Relaxed structures from a DFT study of B on Te's site in Bi2Te3 (R-3m)

They can include metastable forms and reference structures, such as a clean host or a free molecule. Learned potentials proposed many of the starting structures, and made any amorphous part.

A periodic cell (1 B, 20 Bi and 29 Te atoms, atomic moments summing to 0.5 μB), relaxed in r2SCAN+rVV10:
50
Lattice="-10.9873 3.8061 0 -2.1975 6.3435 -10.4599 -2.1975 -8.8809 -10.4599" pbc="T T T"
Te -15.355 1.262 -20.896
Bi -8.756 0.061 -18.886
Bi -13.038 0.122 -18.831
Te -13.168 2.62 -17.171
Te -10.938 -1.291 -17.107
Te -6.602 -1.182 -17.073
Te -4.351 -4.439 -16.534
B -4.479 -3.711 -14.454
Te -8.782 -2.457 -14.353
Te -11.035 1.33 -14.359
Te -13.115 -2.609 -14.288
Te -13.181 5.132 -14.26
Te -8.778 5.11 -14.253
Te -6.567 1.34 -14.236
Bi -6.408 -3.825 -12.955
Bi -13.548 0.054 -12.992
Bi -8.85 0.03 -12.571
Bi -10.94 -3.756 -12.476
Bi -11.008 3.818 -12.529
Bi -6.602 3.833 -12.492
Bi -13.135 7.635 -12.495
Bi -4.411 0.12 -12.445
Te -4.402 -5.031 -10.504
Te -11.004 -1.2 -10.457
Te -6.589 -1.212 -10.477
Te -8.8 2.538 -10.463
Te -4.376 2.507 -10.494
Te -8.796 -5.091 -10.401
Te -2.222 -1.21 -10.387
Te -10.996 6.286 -10.43
Te -6.507 6.296 -10.364
Bi -2.2 -6.285 -8.505
Bi -2.186 1.105 -8.47
Bi -6.599 1.204 -8.46
Bi -4.467 -2.567 -8.399
Bi -8.825 -2.429 -8.444
Bi -10.988 1.239 -8.393
Bi -8.769 5.06 -8.36
Bi -4.381 5.156 -8.142
Te -6.642 -3.817 -6.656
Te -2.241 -3.842 -6.669
Te -4.421 -0.057 -6.667
Te -8.801 0 -6.633
Te -11.017 3.756 -6.649
Te -6.603 3.762 -6.597
Te -2.15 -1.238 -3.767
Te -4.411 2.407 -3.779
Te -8.724 2.589 -3.734
Bi -6.605 1.228 -1.991
Bi -2.154 1.224 -1.972

A periodic cell (1 B, 20 Bi and 29 Te atoms, atomic moments summing to 1.9 μB), relaxed in r2SCAN+rVV10:
50
Lattice="-10.9873 3.8061 0 -2.1975 6.3435 -10.4599 -2.1975 -8.8809 -10.4599" pbc="T T T"
Bi -8.685 -0.017 -18.868
Bi -13.244 0.03 -18.764
Bi -14.018 3.035 -17.494
Te -10.977 -1.28 -17.158
Te -6.458 -1.324 -17.187
Te -8.835 2.477 -17.136
B -13.443 2.768 -15.131
Te -11.513 1.63 -14.6
Te -13.161 -2.475 -14.322
Te -8.733 -2.493 -14.272
Te -4.246 -2.339 -14.337
Te -13.237 4.915 -14.309
Te -6.596 1.313 -14.235
Bi -10.932 -3.742 -12.609
Bi -13.205 -0.014 -12.527
Bi -8.879 -0.04 -12.513
Bi -10.994 3.849 -12.462
Bi -6.61 3.806 -12.532
Bi -6.608 -3.889 -12.355
Bi -4.501 0.093 -12.371
Bi -13.176 7.885 -12.366
Te -8.765 -5.073 -10.51
Te -4.338 -5.1 -10.531
Te -13.176 -5.028 -10.514
Te -10.998 -1.257 -10.506
Te -4.396 2.533 -10.468
Te -10.979 6.355 -10.479
Te -6.567 6.359 -10.491
Te -6.621 -1.281 -10.438
Te -13.178 2.517 -10.447
Te -8.765 2.527 -10.45
Bi -4.36 -2.648 -8.354
Bi -8.918 -2.527 -8.395
Bi -11.033 1.184 -8.37
Bi -6.606 1.246 -8.382
Bi -2.201 1.191 -8.403
Bi -8.777 5.055 -8.429
Bi -4.384 5.112 -8.402
Te -8.811 -0.085 -6.651
Te -4.389 -0.096 -6.655
Te -2.215 3.747 -6.673
Te -10.982 3.754 -6.669
Te -6.596 3.772 -6.671
Te -2.119 -4.008 -6.609
Te -2.154 -1.252 -3.833
Te -6.582 -1.24 -3.818
Te -8.766 2.579 -3.827
Te -4.38 2.616 -3.822
Bi -6.581 1.274 -2.096
Bi -2.21 1.296 -2.116

A periodic cell (1 B, 20 Bi and 29 Te atoms, charge +2, atomic moments summing to 0.6 μB), relaxed in r2SCAN+rVV10:
50
Lattice="-10.9873 3.8061 0 -2.1975 6.3435 -10.4599 -2.1975 -8.8809 -10.4599" pbc="T T T"
Bi -13.246 -0.154 -18.784
Bi -8.882 -0.116 -18.835
Te -6.687 -1.364 -17.135
Te -8.907 2.474 -17.122
Te -13.341 2.586 -17.122
Te -11.083 -1.364 -17.022
B -13.269 2.857 -14.849
Te -6.558 1.175 -14.299
Te -11.457 1.545 -14.262
Te -13.017 5.07 -14.333
Te -13.26 -2.491 -14.247
Te -8.777 -2.512 -14.238
Te -8.79 5.025 -14.224
Bi -4.116 -0.48 -13.083
Bi -11.025 -3.814 -12.606
Bi -6.669 -3.915 -12.506
Bi -6.543 3.692 -12.532
Bi -8.628 -0.092 -12.393
Bi -13.286 -0.083 -12.347
Bi -10.919 3.859 -12.33
Bi -13.221 7.817 -12.299
Te -8.815 -5.071 -10.558
Te -11.138 -1.26 -10.541
Te -6.597 -1.265 -10.522
Te -2.307 -1.247 -10.459
Te -4.387 2.459 -10.452
Te -6.66 6.28 -10.462
Te -2.239 6.335 -10.47
Te -4.526 -5.125 -10.391
Te -8.822 2.512 -10.444
Te -11.004 6.382 -10.352
Bi -8.702 -2.495 -8.451
Bi -4.457 4.921 -8.486
Bi -2.252 1.228 -8.357
Bi -11.03 1.268 -8.434
Bi -2.398 -6.283 -8.311
Bi -4.408 -2.589 -8.307
Bi -6.566 1.297 -8.347
Bi -8.822 5.028 -8.327
Te -8.831 -0.032 -6.722
Te -2.269 -3.838 -6.579
Te -4.468 -0.072 -6.609
Te -11.057 3.717 -6.623
Te -6.641 3.747 -6.593
Te -2.302 3.771 -6.584
Te -2.181 -1.252 -3.756
Te -8.835 2.526 -3.806
Te -4.434 2.53 -3.824
Bi -6.617 1.225 -2.078
Bi -2.282 1.268 -2.048

A periodic cell (1 B, 38 Bi and 56 Te atoms, charge -3), relaxed in r2SCAN+rVV10:
95
Lattice="-4.3949 10.1496 -10.4599 -15.3822 3.8061 0 -4.3949 12.687 10.4599" pbc="T T T"
Te -4.407 10.121 -10.359
Bi -13.247 12.675 -8.396
Bi -8.809 12.674 -8.422
Bi -6.311 8.71 -7.974
Bi -17.726 12.662 -8.024
Te -15.375 11.35 -6.688
Te -10.992 11.388 -6.729
Te -6.613 11.495 -6.725
Te -13.169 15.234 -6.748
Te -8.797 15.225 -6.743
Te -17.486 15.341 -6.716
Te -4.34 8.688 -5.51
Te -17.593 10.1 -3.756
Te -8.738 10.185 -3.757
Te -6.59 13.942 -3.789
Te -15.424 13.955 -3.78
Te -17.568 17.733 -3.822
Te -11.011 6.323 -3.67
Te -6.624 6.271 -3.741
Te -13.169 10.152 -3.723
Te -10.986 13.995 -3.685
Te -13.172 17.789 -3.708
Te -8.765 17.79 -3.679
B -4.38 9.887 -3.588
Bi -19.77 15.978 -2.611
Bi -6.33 8.97 -2.295
Bi -17.846 12.773 -2.286
Bi -10.875 8.916 -2.054
Bi -15.401 16.472 -2.072
Bi -4.405 5.056 -2.03
Bi -15.374 8.919 -2.023
Bi -13.212 12.701 -2.046
Bi -8.732 12.784 -1.97
Bi -10.968 16.549 -1.987
Bi -6.547 16.482 -1.972
Bi -17.613 20.235 -2.003
Bi -13.172 20.317 -1.986
Bi -13.18 5.092 -1.92
Bi -8.81 5.064 -1.937
Bi -8.76 20.303 -1.946
Te -17.603 15.203 -0.063
Te -6.611 3.805 0.017
Te -2.188 3.817 0.024
Te -13.175 7.648 0.009
Te -8.723 7.648 -0.045
Te -4.374 7.602 0.01
Te -15.384 11.421 0.008
Te -10.994 11.431 -0.037
Te -6.549 11.429 -0.046
Te -13.203 15.237 -0.018
Te -8.787 15.249 -0.02
Te -19.777 18.976 -0.017
Te -15.377 19.003 -0.002
Te -21.994 22.82 0.032
Te -17.572 22.8 0.017
Te -11.051 3.762 0.1
Te -10.995 19.068 0.063
Te -13.131 22.801 0.069
Bi -10.919 6.432 1.935
Bi -8.78 10.166 1.925
Bi -15.461 13.95 1.927
Bi -15.366 6.372 2.049
Bi -6.594 6.356 2.003
Bi -17.605 10.174 2.002
Bi -13.231 10.213 1.996
Bi -4.433 10.155 1.979
Bi -11.004 13.981 2.007
Bi -6.661 13.975 1.981
Bi -17.615 17.704 1.984
Bi -19.835 21.433 1.961
Bi -15.376 21.549 2.016
Bi -13.194 17.74 2.059
Bi -8.854 18.128 2.187
Te -15.375 8.918 3.73
Te -10.946 8.922 3.683
Te -6.6 8.897 3.692
Te -17.594 12.699 3.705
Te -13.185 12.731 3.7
Te -8.805 12.681 3.684
Te -19.815 16.489 3.691
Te -15.411 16.451 3.705
Te -10.954 16.518 3.709
Te -6.658 16.514 3.687
Te -17.582 20.243 3.684
Te -13.188 20.255 3.787
Te -15.371 11.436 6.769
Te -10.981 11.407 6.789
Te -6.57 11.435 6.791
Te -13.17 15.227 6.817
Te -8.761 15.186 6.798
Te -17.583 15.25 6.808
Te -19.774 19.033 6.801
Bi -10.912 13.897 8.547
Bi -6.539 13.94 8.536
Bi -15.358 13.984 8.484

A periodic cell (1 B, 38 Bi and 56 Te atoms, charge -1), relaxed in r2SCAN+rVV10:
95
Lattice="-4.3949 10.1496 -10.4599 -15.3822 3.8061 0 -4.3949 12.687 10.4599" pbc="T T T"
Te -19.738 13.956 -10.407
Bi -6.546 8.967 -8.328
Bi -8.638 12.597 -8.331
Bi -13.173 12.704 -8.347
Bi -17.61 12.768 -8.263
Bi -18.11 15.495 -6.871
Te -4.382 7.562 -6.688
Te -15.364 11.412 -6.677
Te -10.96 11.37 -6.715
Te -6.521 11.381 -6.656
Te -13.122 15.173 -6.655
Te -8.726 15.154 -6.664
B -17.612 15.208 -4.519
Te -15.691 14.122 -3.882
Te -17.556 17.42 -3.792
Te -10.966 6.29 -3.684
Te -6.551 6.287 -3.661
Te -13.16 10.107 -3.652
Te -8.769 10.072 -3.743
Te -10.949 13.906 -3.71
Te -6.515 13.947 -3.719
Te -19.502 14.066 -3.73
Te -13.145 17.76 -3.692
Te -8.76 17.788 -3.72
Te -17.522 10.114 -3.635
Bi -8.708 12.617 -2.106
Bi -8.722 5.001 -2.01
Bi -10.88 16.515 -2.028
Bi -6.586 16.56 -2.012
Bi -13.109 20.315 -2.001
Bi -4.246 5 -1.865
Bi -13.127 5.069 -1.931
Bi -6.733 8.728 -1.91
Bi -15.319 8.828 -1.927
Bi -11.018 8.772 -1.944
Bi -17.525 12.588 -1.886
Bi -12.975 12.59 -1.886
Bi -19.825 16.516 -1.885
Bi -15.283 16.502 -1.941
Bi -8.737 20.411 -1.88
Bi -17.567 20.467 -1.914
Te -6.559 3.77 0.039
Te -8.73 7.578 0.014
Te -4.356 7.601 0.028
Te -10.951 11.43 -0.035
Te -6.57 11.4 0.018
Te -13.159 15.187 0.013
Te -8.763 15.186 -0.007
Te -19.754 19.031 0.022
Te -15.365 19.001 -0.003
Te -10.974 18.993 -0.004
Te -21.937 22.792 -0.008
Te -17.558 22.793 -0.029
Te -13.158 22.811 0.028
Te -10.95 3.77 0.059
Te -2.131 3.765 0.063
Te -13.128 7.562 0.076
Te -15.325 11.395 0.065
Te -17.538 15.21 0.06
Bi -4.33 10.119 2.05
Bi -6.6 13.933 2.018
Bi -8.785 17.75 1.99
Bi -13.172 17.763 2.047
Bi -6.532 6.238 2.084
Bi -17.468 10.039 2.138
Bi -8.751 10.065 2.14
Bi -15.365 13.941 2.077
Bi -10.989 13.951 2.067
Bi -17.577 17.746 2.056
Bi -15.345 21.54 2.082
Bi -19.799 21.574 2.085
Bi -11.115 6.261 2.216
Bi -13.262 10.049 2.151
Te -15.337 8.745 3.734
Te -8.777 12.654 3.741
Te -19.772 16.474 3.735
Te -10.955 16.491 3.734
Te -6.598 16.471 3.733
Te -13.164 20.257 3.748
Te -6.544 8.828 3.755
Te -10.957 8.855 3.799
Te -17.547 12.649 3.764
Te -13.141 12.677 3.763
Te -15.359 16.487 3.757
Te -17.57 20.285 3.751
Te -13.147 15.202 6.739
Te -15.343 11.44 6.757
Te -10.964 11.432 6.777
Te -6.54 11.444 6.787
Te -17.575 15.249 6.772
Te -8.708 15.232 6.774
Te -19.73 19.018 6.797
Bi -10.885 13.982 8.437
Bi -15.379 13.998 8.451
Bi -6.504 13.965 8.533

A periodic cell (1 B, 38 Bi and 56 Te atoms, charge +1), relaxed in r2SCAN+rVV10:
95
Lattice="-4.3949 10.1496 -10.4599 -15.3822 3.8061 0 -4.3949 12.687 10.4599" pbc="T T T"
Te -19.76 13.954 -10.355
Bi -13.146 12.722 -8.366
Bi -8.833 12.752 -8.381
Bi -6.732 8.996 -8.294
Bi -17.477 12.865 -8.293
Te -10.985 11.414 -6.685
Te -6.624 11.559 -6.699
Te -13.118 15.272 -6.745
Te -8.785 15.299 -6.749
Te -17.48 15.377 -6.679
Te -15.327 11.471 -6.6
Te -4.387 8.368 -6.113
B -4.364 8.862 -4.047
Te -8.788 10.138 -3.867
Te -6.635 6.15 -3.773
Te -17.56 9.962 -3.774
Te -15.382 14.008 -3.834
Te -11.018 6.338 -3.694
Te -13.177 10.159 -3.72
Te -10.986 14.007 -3.708
Te -6.583 14.068 -3.687
Te -17.586 17.835 -3.694
Te -13.166 17.808 -3.705
Te -8.802 17.849 -3.694
Bi -6.32 8.777 -2.507
Bi -17.779 12.645 -2.528
Bi -8.755 12.585 -2.161
Bi -13.206 12.704 -2.053
Bi -13.198 5.082 -1.962
Bi -8.805 5.112 -1.969
Bi -15.323 8.894 -1.975
Bi -10.937 8.886 -2.04
Bi -15.41 16.499 -2.042
Bi -11.006 16.554 -2.007
Bi -6.605 16.636 -2.017
Bi -13.117 20.297 -1.965
Bi -17.491 20.374 -2.027
Bi -4.342 4.985 -1.938
Bi -8.749 20.342 -1.938
Bi -19.78 16.764 -1.836
Te -4.37 7.617 -0.087
Te -8.723 7.666 -0.069
Te -6.573 11.395 -0.072
Te -10.982 11.451 -0.053
Te -17.584 15.2 -0.077
Te -6.617 3.813 0.015
Te -2.191 3.796 0.015
Te -13.148 7.626 -0.004
Te -15.395 11.447 -0.031
Te -13.186 15.244 -0.006
Te -15.378 19.038 0.008
Te -19.775 19.057 -0.019
Te -17.595 22.829 0.048
Te -11.028 3.776 0.121
Te -8.785 15.278 0.078
Te -10.97 19.07 0.08
Te -13.131 22.818 0.122
Te -21.971 22.866 0.084
Bi -4.419 10.111 1.941
Bi -13.272 10.192 1.923
Bi -8.789 17.538 1.945
Bi -6.562 6.399 1.96
Bi -10.859 6.461 1.964
Bi -17.6 10.186 1.953
Bi -8.831 10.165 2.026
Bi -6.587 13.797 1.99
Bi -11.079 13.894 2.027
Bi -15.437 13.953 1.991
Bi -17.578 17.665 1.974
Bi -13.193 17.741 2.005
Bi -15.341 6.377 2.075
Bi -15.455 21.548 2.061
Bi -19.808 21.659 2.206
Te -15.382 8.931 3.695
Te -10.979 8.931 3.699
Te -6.581 8.901 3.686
Te -17.598 12.689 3.685
Te -13.244 12.668 3.71
Te -8.804 12.665 3.719
Te -19.758 16.409 3.688
Te -11.004 16.42 3.701
Te -6.588 16.379 3.716
Te -15.394 16.47 3.707
Te -17.6 20.233 3.739
Te -13.246 20.275 3.764
Te -6.555 11.419 6.789
Te -15.366 11.476 6.762
Te -10.92 11.455 6.765
Te -17.575 15.242 6.788
Te -13.174 15.222 6.8
Te -8.769 15.17 6.811
Te -19.763 19.016 6.787
Bi -6.535 13.928 8.504
Bi -15.384 13.964 8.486
Bi -11.004 13.97 8.488

A periodic cell (38 Bi and 57 Te atoms), relaxed in r2SCAN+rVV10:
95
Lattice="-4.3949 10.1496 -10.4599 -15.3822 3.8061 0 -4.3949 12.687 10.4599" pbc="T T T"
Te -19.774 13.961 -10.431
Bi -17.598 12.678 -8.412
Bi -13.2 12.683 -8.423
Bi -8.806 12.685 -8.425
Te -4.393 7.592 -6.723
Te -15.377 11.407 -6.72
Te -10.985 11.414 -6.726
Te -6.596 11.415 -6.723
Te -17.574 15.226 -6.73
Te -13.181 15.232 -6.74
Te -8.789 15.232 -6.738
Te -10.989 6.339 -3.715
Te -6.593 6.34 -3.719
Te -17.577 10.148 -3.724
Te -13.183 10.158 -3.721
Te -8.795 10.156 -3.729
Te -4.396 10.173 -3.731
Te -15.376 13.981 -3.73
Te -10.984 13.984 -3.721
Te -6.593 13.982 -3.724
Te -17.579 17.788 -3.723
Te -13.176 17.79 -3.719
Te -8.785 17.792 -3.71
Bi -13.171 5.082 -2.011
Bi -8.78 5.079 -2.009
Bi -4.377 5.079 -2.016
Bi -15.364 8.889 -2.02
Bi -10.977 8.883 -2.021
Bi -6.571 8.886 -2.043
Bi -17.562 12.7 -2.047
Bi -13.169 12.701 -2.029
Bi -8.775 12.696 -2.037
Bi -19.767 16.521 -2.02
Bi -15.368 16.518 -2.028
Bi -10.972 16.515 -2.015
Bi -6.583 16.514 -2.014
Bi -17.562 20.317 -2.014
Bi -13.166 20.315 -2.009
Bi -8.771 20.317 -1.999
Te -10.985 3.81 0.014
Te -6.591 3.81 0.009
Te -2.195 3.81 0.005
Te -13.186 7.614 0.002
Te -8.793 7.611 -0.004
Te -4.394 7.616 -0.014
Te -15.384 11.425 -0.011
Te -10.99 11.418 -0.015
Te -6.596 11.419 -0.014
Te -17.58 15.229 -0.011
Te -13.186 15.23 -0.007
Te -8.792 15.223 -0.002
Te -19.782 19.031 0.008
Te -15.379 19.033 0.013
Te -10.989 19.036 0.022
Te -21.974 22.839 0.02
Te -17.577 22.835 0.021
Te -13.179 22.84 0.022
Bi -15.399 6.338 2.041
Bi -10.997 6.345 2.018
Bi -6.604 6.343 2.014
Bi -17.596 10.148 2.013
Bi -13.206 10.147 2.009
Bi -8.812 10.14 2.017
Bi -4.414 10.138 2.006
Bi -15.405 13.948 2.014
Bi -11.01 13.94 2.014
Bi -6.615 13.931 2.01
Bi -17.597 17.743 2.021
Bi -13.203 17.742 2.033
Bi -8.806 17.734 2.027
Bi -19.795 21.55 2.05
Bi -15.395 21.556 2.046
Bi -11 21.553 2.05
Te -15.388 8.89 3.72
Te -10.993 8.884 3.716
Te -6.594 8.88 3.712
Te -17.587 12.686 3.714
Te -13.195 12.678 3.712
Te -8.801 12.672 3.715
Te -19.786 16.474 3.712
Te -15.391 16.476 3.725
Te -10.991 16.463 3.726
Te -6.599 16.461 3.728
Te -17.58 20.278 3.735
Te -13.185 20.278 3.741
Te -19.774 19.033 6.748
Te -15.378 11.438 6.753
Te -10.986 11.434 6.754
Te -6.587 11.43 6.754
Te -17.577 15.232 6.754
Te -13.179 15.228 6.757
Te -8.79 15.225 6.757
Bi -15.362 13.97 8.455
Bi -10.972 13.959 8.465
Bi -6.575 13.964 8.452

A periodic cell (1 B, 38 Bi and 56 Te atoms, charge +3), relaxed in r2SCAN+rVV10:
95
Lattice="-4.3949 10.1496 -10.4599 -15.3822 3.8061 0 -4.3949 12.687 10.4599" pbc="T T T"
Te -19.74 13.952 -10.344
Bi -8.804 12.723 -8.356
Bi -13.158 12.667 -8.331
Bi -17.609 12.752 -8.197
Te -10.968 11.433 -6.66
Te -6.599 11.475 -6.681
Te -13.156 15.259 -6.689
Te -8.76 15.269 -6.679
Te -4.562 7.69 -6.603
Te -15.348 11.455 -6.577
Te -17.554 15.29 -6.609
B -4.62 7.444 -4.343
Te -6.441 6.129 -3.809
Te -8.627 10.154 -3.795
Te -17.977 10.405 -3.776
Te -10.97 6.301 -3.667
Te -13.097 10.156 -3.702
Te -15.356 14.002 -3.671
Te -10.916 14.011 -3.716
Te -6.552 14.039 -3.654
Te -17.579 17.835 -3.67
Te -13.167 17.811 -3.683
Te -8.803 17.819 -3.68
Bi -6.048 8.733 -2.567
Bi -10.796 8.893 -2.073
Bi -8.687 12.616 -2.051
Bi -13.062 12.732 -2.055
Bi -13.225 5.04 -2.011
Bi -15.165 8.812 -1.96
Bi -15.345 16.549 -1.991
Bi -10.971 16.523 -1.974
Bi -6.619 16.594 -1.971
Bi -13.153 20.308 -1.958
Bi -8.786 20.321 -1.96
Bi -17.511 20.377 -2.022
Bi -17.422 12.738 -1.859
Bi -4.339 4.917 -1.794
Bi -8.986 4.972 -1.8
Bi -19.745 16.763 -1.848
Te -13.201 7.675 -0.073
Te -15.439 11.488 -0.092
Te -2.143 3.811 0.036
Te -8.738 7.622 0.016
Te -4.412 7.618 -0.011
Te -10.978 11.419 -0.014
Te -6.556 11.368 -0.017
Te -13.186 15.239 0.016
Te -19.761 19.037 0.005
Te -15.392 19.062 0.048
Te -11.034 3.786 0.072
Te -6.616 3.806 0.056
Te -17.559 15.285 0.071
Te -8.789 15.251 0.062
Te -10.984 19.061 0.078
Te -21.984 22.866 0.108
Te -17.605 22.853 0.058
Te -13.208 22.878 0.067
Bi -10.813 6.402 2.019
Bi -4.383 10.143 2.042
Bi -17.59 10.168 2.038
Bi -8.748 10.189 2.008
Bi -6.597 13.841 2.002
Bi -11.02 13.908 2.014
Bi -13.202 17.758 2.034
Bi -11.196 21.659 2.034
Bi -15.353 6.32 2.13
Bi -6.537 6.388 2.071
Bi -13.119 10.143 2.126
Bi -15.399 13.991 2.08
Bi -8.828 17.62 2.071
Bi -17.574 17.761 2.126
Bi -15.454 21.551 2.085
Bi -19.843 21.65 2.202
Te -15.378 8.924 3.744
Te -8.795 12.68 3.731
Te -11.022 16.422 3.748
Te -10.948 8.908 3.754
Te -6.592 8.912 3.751
Te -17.567 12.688 3.752
Te -13.184 12.685 3.758
Te -6.603 16.431 3.765
Te -19.774 16.458 3.757
Te -15.366 16.489 3.781
Te -17.596 20.311 3.815
Te -13.24 20.294 3.776
Te -15.394 11.433 6.763
Te -6.587 11.422 6.788
Te -10.95 11.453 6.753
Te -17.598 15.208 6.765
Te -13.232 15.243 6.813
Te -8.769 15.192 6.82
Te -19.776 19.014 6.759
Bi -15.426 13.898 8.48
Bi -6.558 13.927 8.497
Bi -11.036 13.968 8.455

A periodic cell (1 B, 38 Bi and 56 Te atoms, charge -2, atomic moments summing to 0.5 μB), relaxed in r2SCAN+rVV10:
95
Lattice="-4.3949 10.1496 -10.4599 -15.3822 3.8061 0 -4.3949 12.687 10.4599" pbc="T T T"
Bi -17.569 12.688 -8.412
Bi -13.216 12.684 -8.431
Bi -8.796 12.688 -8.419
Te -4.392 7.652 -6.71
Te -15.38 11.409 -6.738
Te -10.996 11.42 -6.737
Te -6.578 11.408 -6.734
Te -17.607 15.194 -6.693
Te -13.197 15.21 -6.73
Te -8.798 15.217 -6.734
Te -6.552 6.375 -3.752
Te -17.632 10.196 -3.758
Te -15.434 13.995 -3.751
Te -10.969 6.379 -3.718
Te -13.185 10.182 -3.705
Te -8.767 10.205 -3.744
Te -6.607 13.909 -3.74
Te -11.012 13.965 -3.683
Te -17.577 17.716 -3.749
Te -8.776 17.742 -3.699
Te -13.192 17.762 -3.7
B -4.393 10.157 -3.142
Bi -6.303 9.059 -2.235
Bi -17.866 12.864 -2.241
Bi -19.777 16.161 -2.247
Bi -13.165 5.112 -2.016
Bi -8.733 5.134 -2.031
Bi -4.379 5.106 -2.03
Bi -10.924 8.922 -2.024
Bi -15.409 8.962 -2.022
Bi -13.253 12.71 -2.014
Bi -8.781 12.696 -2.009
Bi -6.555 16.434 -2.01
Bi -15.404 16.482 -2.025
Bi -10.985 16.502 -2.003
Bi -17.599 20.236 -2.019
Bi -13.178 20.303 -2.013
Bi -8.769 20.291 -2.014
Te -10.99 3.8 -0.02
Te -6.593 3.799 -0.004
Te -2.195 3.805 0.002
Te -13.202 7.63 -0.018
Te -8.804 7.61 0.025
Te -15.395 11.428 0.042
Te -11.015 11.426 0.008
Te -13.191 15.228 0.025
Te -8.793 15.245 0.033
Te -19.775 19.02 0.038
Te -15.38 19.031 0.018
Te -10.982 19.037 0.016
Te -21.974 22.821 0
Te -17.575 22.821 -0.002
Te -13.184 22.843 0.001
Te -4.399 7.587 0.05
Te -6.623 11.438 0.06
Te -17.57 15.235 0.06
Bi -15.366 6.339 2.044
Bi -6.607 6.342 2.005
Bi -10.968 6.376 2.01
Bi -8.82 10.135 2.017
Bi -4.426 10.135 2.03
Bi -17.597 10.154 2.017
Bi -13.245 10.159 2.008
Bi -15.418 13.938 2.02
Bi -6.603 13.936 2.021
Bi -17.608 17.734 2.018
Bi -13.203 17.749 2.043
Bi -19.788 21.5 1.994
Bi -15.404 21.558 2.036
Bi -10.989 21.572 2.028
Bi -11.007 13.933 2.052
Bi -8.788 17.774 2.065
Te -15.383 8.855 3.746
Te -11.003 8.863 3.739
Te -6.61 8.863 3.729
Te -17.588 12.672 3.741
Te -13.183 12.665 3.747
Te -8.793 12.672 3.736
Te -19.784 16.482 3.739
Te -15.381 16.486 3.737
Te -10.984 16.483 3.738
Te -6.59 16.503 3.745
Te -17.576 20.303 3.737
Te -13.179 20.301 3.732
Te -15.381 11.399 6.749
Te -6.587 11.42 6.746
Te -13.184 15.244 6.75
Te -8.791 15.235 6.745
Te -11.001 11.402 6.758
Te -17.576 15.236 6.751
Te -19.778 19.078 6.753
Bi -15.364 13.961 8.448
Bi -10.981 13.953 8.437
Bi -6.574 13.971 8.438
Te -19.769 16.493 10.454

A periodic cell (1 B, 38 Bi and 56 Te atoms, atomic moments summing to 0.6 μB), relaxed in r2SCAN+rVV10:
95
Lattice="-4.3949 10.1496 -10.4599 -15.3822 3.8061 0 -4.3949 12.687 10.4599" pbc="T T T"
Te -19.754 13.979 -10.39
Bi -17.647 12.718 -8.351
Bi -6.561 8.966 -8.301
Bi -8.652 12.598 -8.314
Bi -13.177 12.726 -8.318
Bi -18.188 15.583 -6.89
Te -4.378 7.571 -6.679
Te -15.382 11.433 -6.676
Te -10.961 11.38 -6.692
Te -8.719 15.16 -6.659
Te -6.535 11.385 -6.62
Te -13.118 15.198 -6.638
B -17.695 15.336 -4.516
Te -15.781 14.212 -3.968
Te -10.965 6.282 -3.672
Te -8.737 10.086 -3.715
Te -4.15 10.317 -3.71
Te -10.94 13.913 -3.671
Te -6.504 13.982 -3.672
Te -17.57 17.511 -3.726
Te -13.138 17.772 -3.666
Te -8.755 17.8 -3.672
Te -6.531 6.294 -3.635
Te -17.526 10.12 -3.63
Te -13.153 10.11 -3.641
Bi -8.702 12.623 -2.073
Bi -8.711 5.004 -2
Bi -10.889 16.518 -1.983
Bi -6.586 16.542 -2
Bi -13.114 20.315 -1.967
Bi -13.137 5.064 -1.931
Bi -6.725 8.73 -1.878
Bi -15.326 8.841 -1.926
Bi -11.013 8.764 -1.946
Bi -17.523 12.62 -1.917
Bi -12.96 12.582 -1.856
Bi -15.288 16.524 -1.932
Bi -17.559 20.489 -1.867
Bi -4.238 5.001 -1.844
Bi -19.805 16.539 -1.803
Bi -8.748 20.418 -1.849
Te -8.726 7.583 0.031
Te -10.946 11.422 -0.014
Te -13.164 15.185 0.034
Te -8.756 15.2 0.036
Te -15.363 18.999 0.018
Te -10.97 19 0.036
Te -17.56 22.815 0.005
Te -2.115 3.736 0.075
Te -10.955 3.794 0.079
Te -6.554 3.774 0.055
Te -13.119 7.568 0.077
Te -4.292 7.58 0.062
Te -15.328 11.392 0.071
Te -6.554 11.402 0.051
Te -17.528 15.207 0.079
Te -19.752 19.055 0.073
Te -13.154 22.817 0.052
Te -21.935 22.863 0.088
Bi -8.795 17.729 2.034
Bi -6.53 6.244 2.089
Bi -17.439 9.963 2.122
Bi -13.208 10.047 2.126
Bi -4.3 10.099 2.084
Bi -15.363 13.915 2.105
Bi -10.99 13.947 2.085
Bi -6.585 13.934 2.062
Bi -17.57 17.733 2.089
Bi -13.178 17.755 2.075
Bi -15.345 21.549 2.108
Bi -19.781 21.57 2.148
Bi -11.121 6.302 2.232
Bi -8.71 10.073 2.17
Te -15.218 8.586 3.735
Te -6.523 8.816 3.784
Te -10.932 8.875 3.813
Te -17.523 12.599 3.781
Te -13.141 12.644 3.781
Te -8.775 12.654 3.768
Te -19.758 16.457 3.767
Te -15.354 16.468 3.781
Te -10.965 16.477 3.767
Te -6.59 16.469 3.78
Te -17.551 20.274 3.788
Te -13.167 20.258 3.774
Te -15.353 11.448 6.793
Te -10.963 11.433 6.805
Te -6.541 11.425 6.806
Te -17.582 15.242 6.794
Te -13.146 15.195 6.762
Te -8.716 15.238 6.784
Te -19.735 19.021 6.808
Bi -15.376 14.023 8.477
Bi -10.882 13.982 8.466
Bi -6.522 13.954 8.507
